Relaxed structures: Ga2AlSbAs2

A uniaxial stress strained Ga2AlSbAs2 along [11-20]. Positive strain is tensile. Indices refer to the conventional cell of the ordered crystal (P3m1). The atoms and the rest of the lattice relaxed, so that the only stress is the imposed one.

Ga2AlSbAs2 (P3m1), -1% uniaxial strain along [11-20], relaxed in PBE:
{"group": "Cm", "cell": {"a": 7.272, "b": 4.141, "c": 10.26, "beta": 90.21}, "sites": [["Al", "2a", 0.0012, 0, 0.9852], ["As", "2a", 0.1662, 0.5, 0.4235], ["As", "2a", 0.4993, 0.5, 0.7436], ["Ga", "2a", 0.1668, 0.5, 0.6663], ["Ga", "2a", 0.3337, 0, 0.3464], ["Sb", "2a", 0.3327, 0, 0.085]]}

Ga2AlSbAs2 (P3m1), -2% uniaxial strain along [11-20], relaxed in PBE:
{"group": "Cm", "cell": {"a": 7.292, "b": 4.099, "c": 10.277, "beta": 90.41}, "sites": [["Al", "2a", 0.0019, 0, 0.9848], ["As", "2a", 0.1658, 0.5, 0.4237], ["As", "2a", 0.4989, 0.5, 0.7438], ["Ga", "2a", 0.1671, 0.5, 0.666], ["Ga", "2a", 0.334, 0, 0.3463], ["Sb", "2a", 0.3323, 0, 0.0854]]}

Ga2AlSbAs2 (P3m1), -3% uniaxial strain along [11-20], relaxed in PBE:
{"group": "Cm", "cell": {"a": 7.312, "b": 4.058, "c": 10.293, "beta": 90.6}, "sites": [["Al", "2a", 0.0027, 0, 0.9845], ["As", "2a", 0.1654, 0.5, 0.4239], ["As", "2a", 0.4984, 0.5, 0.7439], ["Ga", "2a", 0.1674, 0.5, 0.6658], ["Ga", "2a", 0.3344, 0, 0.3461], ["Sb", "2a", 0.3319, 0, 0.0858]]}

Ga2AlSbAs2 (P3m1), -3% uniaxial strain along [11-20], other dimensions held, relaxed in PBE:
{"group": "Cm", "cell": {"a": 7.245, "b": 4.058, "c": 10.246, "beta": 90.0}, "sites": [["Al", "2a", 0.0023, 0, 0.0156], ["As", "2a", 0.166, 0.5, 0.5761], ["As", "2a", 0.4981, 0.5, 0.2563], ["Ga", "2a", 0.1672, 0.5, 0.3343], ["Ga", "2a", 0.335, 0, 0.6538], ["Sb", "2a", 0.3315, 0, 0.9139]]}
